Relaxed structures: NaLiBi2O6

In NaLiBi2O6, every Na atom was replaced by K or Ag. Each began in the structure of NaLiBi2O6, and the atoms and the lattice relaxed within its symmetry.

NaLiBi2O6 (R3), relaxed in PBEsol+D3(BJ) (SIESTA):
{"group": "R3", "cell": {"a": 5.527, "c": 14.269}, "sites": [["Bi", "3a", 0, 0, 0.5024], ["Bi", "3a", 0, 0, 0.9993], ["Li", "3a", 0, 0, 0.2903], ["Na", "3a", 0, 0, 0.7793], ["O", "9b", 0.002, 0.6958, 0.8981], ["O", "9b", 0.0602, 0.3756, 0.0594]]}

KLiBi2O6 (R3), relaxed in PBEsol+D3(BJ) (SIESTA):
{"group": "R3", "cell": {"a": 5.744, "c": 14.383}, "sites": [["Bi", "3a", 0, 0, 0.0038], ["Bi", "3a", 0, 0, 0.4971], ["K", "3a", 0, 0, 0.245], ["Li", "3a", 0, 0, 0.7064], ["O", "9b", 0.0139, 0.6432, 0.7623], ["O", "9b", 0.0382, 0.4409, 0.2724]]}

AgLiBi2O6 (R3), relaxed in PBEsol+D3(BJ) (SIESTA):
{"group": "R3", "cell": {"a": 5.6, "c": 14.301}, "sites": [["Ag", "3a", 0, 0, 0.2258], ["Bi", "3a", 0, 0, 0.0016], ["Bi", "3a", 0, 0, 0.4957], ["Li", "3a", 0, 0, 0.7113], ["O", "9b", 0.012, 0.2899, 0.6061], ["O", "9b", 0.0273, 0.6711, 0.7679]]}

AgLiBi2O6 (R3), held on the lattice of NaLiBi2O6, relaxed in PBEsol (VASP):
{"group": "R3", "cell": {"a": 5.529, "c": 14.288}, "sites": [["Ag", "3a", 0, 0, 0.7546], ["Bi", "3a", 0, 0, 0.501], ["Bi", "3a", 0, 0, 0.9915], ["Li", "3a", 0, 0, 0.2881], ["O", "9b", 0.0229, 0.6779, 0.5709], ["O", "9b", 0.0633, 0.3615, 0.0652]]}

AgLiBi2O6 (R3), held on the lattice of NaLiBi2O6, relaxed in PBEsol+D3(BJ) (SIESTA):
{"group": "R3", "cell": {"a": 5.527, "c": 14.268}, "sites": [["Ag", "3a", 0, 0, 0.7734], ["Bi", "3a", 0, 0, 0.5054], ["Bi", "3a", 0, 0, 0.9984], ["Li", "3a", 0, 0, 0.2896], ["O", "9b", 0.0099, 0.6951, 0.8987], ["O", "9b", 0.0579, 0.379, 0.0602]]}
